Relaxed structures: Zr2MoGe6

One point defect at a time was put into Zr2MoGe6: Mo-on-Zr antisite; Mo vacancy. The perfect cell has 36 atoms. Its lattice was held, and the atoms relaxed.

A neutral Mo-on-Zr antisite in Zr2MoGe6 (C222), 36-atom cell, relaxed in r2SCAN:
36
Lattice="-5.0275 0 -6.9029 5.0275 0 -6.9029 5.0275 -8.8115 0" pbc="T T T"
Zr 3.758 -6.608 -11.505
Zr 1.253 -2.194 -11.475
Zr 1.257 -6.609 -9.223
Mo 6.284 -6.609 -9.23
Ge 3.813 -5.122 -9.161
Zr -1.257 -2.203 -9.228
Zr 3.771 -2.203 -9.213
Ge 3.794 -8.076 -9.132
Ge 1.238 -3.704 -9.13
Ge 1.284 -0.645 -9.131
Ge 7.501 -7.328 -6.961
Ge 5.068 -5.889 -6.961
Mo -0.021 -8.771 -6.9
Ge 2.511 -7.337 -6.902
Ge 0.003 -5.88 -6.902
Mo -2.503 -4.404 -6.889
Mo 2.535 -4.446 -6.9
Ge 0 -2.936 -6.903
Ge 5.026 -2.947 -6.898
Ge -2.514 -1.47 -6.903
Ge 2.515 -1.458 -6.898
Mo -0.011 -0.002 -6.889
Ge 6.333 -8.111 -4.673
Ge 6.235 -5.106 -4.673
Ge -1.221 -3.71 -4.666
Ge 3.805 -3.728 -4.672
Ge -1.292 -0.696 -4.666
Ge 3.736 -0.678 -4.672
Ge 1.316 -8.093 -4.615
Zr 3.783 -6.609 -4.602
Ge 1.197 -5.124 -4.615
Zr 1.261 -2.212 -4.572
Ge 3.728 -8.095 -2.258
Ge 3.748 -5.141 -2.229
Ge 1.23 -3.761 -2.228
Ge 1.276 -0.701 -2.227

A neutral Mo-on-Zr antisite in Zr2MoGe6 (C222), 36-atom cell, relaxed in PBEsol:
36
Lattice="-4.989 0 -6.8735 4.989 0 -6.8735 4.989 -8.7202 0" pbc="T T T"
Zr 3.73 -6.54 -11.455
Zr 1.243 -2.171 -11.426
Zr 1.247 -6.54 -9.185
Mo 6.236 -6.54 -9.189
Zr -1.247 -2.18 -9.187
Zr 3.742 -2.18 -9.175
Ge 3.765 -7.992 -9.1
Ge 3.778 -5.072 -9.126
Ge 1.231 -3.663 -9.097
Ge 1.27 -0.649 -9.097
Mo -0.019 -8.685 -6.872
Ge 2.491 -7.262 -6.872
Ge 7.449 -7.253 -6.927
Ge 0.003 -5.819 -6.872
Ge 5.024 -5.827 -6.927
Mo -2.486 -4.358 -6.861
Mo 2.513 -4.395 -6.872
Ge 0.001 -2.903 -6.873
Ge 4.989 -2.91 -6.869
Ge -2.495 -1.457 -6.873
Ge 2.495 -1.45 -6.869
Mo -0.009 -0.002 -6.861
Ge 1.296 -8.006 -4.591
Ge 6.274 -8.023 -4.648
Zr 3.753 -6.541 -4.581
Ge 1.198 -5.074 -4.591
Ge 6.198 -5.058 -4.648
Ge -1.22 -3.666 -4.641
Ge 3.768 -3.681 -4.646
Zr 1.251 -2.189 -4.552
Ge -1.274 -0.694 -4.641
Ge 3.715 -0.679 -4.646
Ge 3.706 -8.008 -2.252
Ge 3.719 -5.088 -2.227
Ge 1.224 -3.711 -2.223
Ge 1.264 -0.697 -2.224

A neutral Mo vacancy in Zr2MoGe6 (C222), 36-atom cell, relaxed in r2SCAN:
{"group": "F222", "cell": {"a": 10.055, "b": 13.806, "c": 17.623}, "sites": [["Ge", "8g", 0, 0, 0.1692], ["Ge", "8g", 0, 0, 0.3341], ["Ge", "16k", 0.1209, 0.1601, 0.2904], ["Ge", "16k", 0.1219, 0.1621, 0.7906], ["Ge", "16k", 0.1231, 0.1636, 0.9643], ["Ge", "16k", 0.1269, 0.1612, 0.4607], ["Ge", "16k", 0.2494, 0.0004, 0.0858], ["Mo", "4b", 0, 0, 0.5], ["Mo", "8i", 0.25, 0.0012, 0.75], ["Zr", "16k", 0.1269, 0.1695, 0.1262], ["Zr", "16k", 0.1285, 0.167, 0.6252]]}

A neutral Mo vacancy in Zr2MoGe6 (C222), 36-atom cell, relaxed in PBEsol:
{"group": "F222", "cell": {"a": 9.978, "b": 13.747, "c": 17.44}, "sites": [["Ge", "8g", 0, 0, 0.1683], ["Ge", "8g", 0, 0, 0.3342], ["Ge", "16k", 0.1214, 0.1606, 0.2905], ["Ge", "16k", 0.1224, 0.1627, 0.9635], ["Ge", "16k", 0.1225, 0.1624, 0.791], ["Ge", "16k", 0.1261, 0.1621, 0.4605], ["Ge", "16k", 0.2497, 0.0007, 0.0852], ["Mo", "4b", 0, 0, 0.5], ["Mo", "8i", 0.25, 0.001, 0.75], ["Zr", "16k", 0.127, 0.1696, 0.1263], ["Zr", "16k", 0.1286, 0.1669, 0.6252]]}
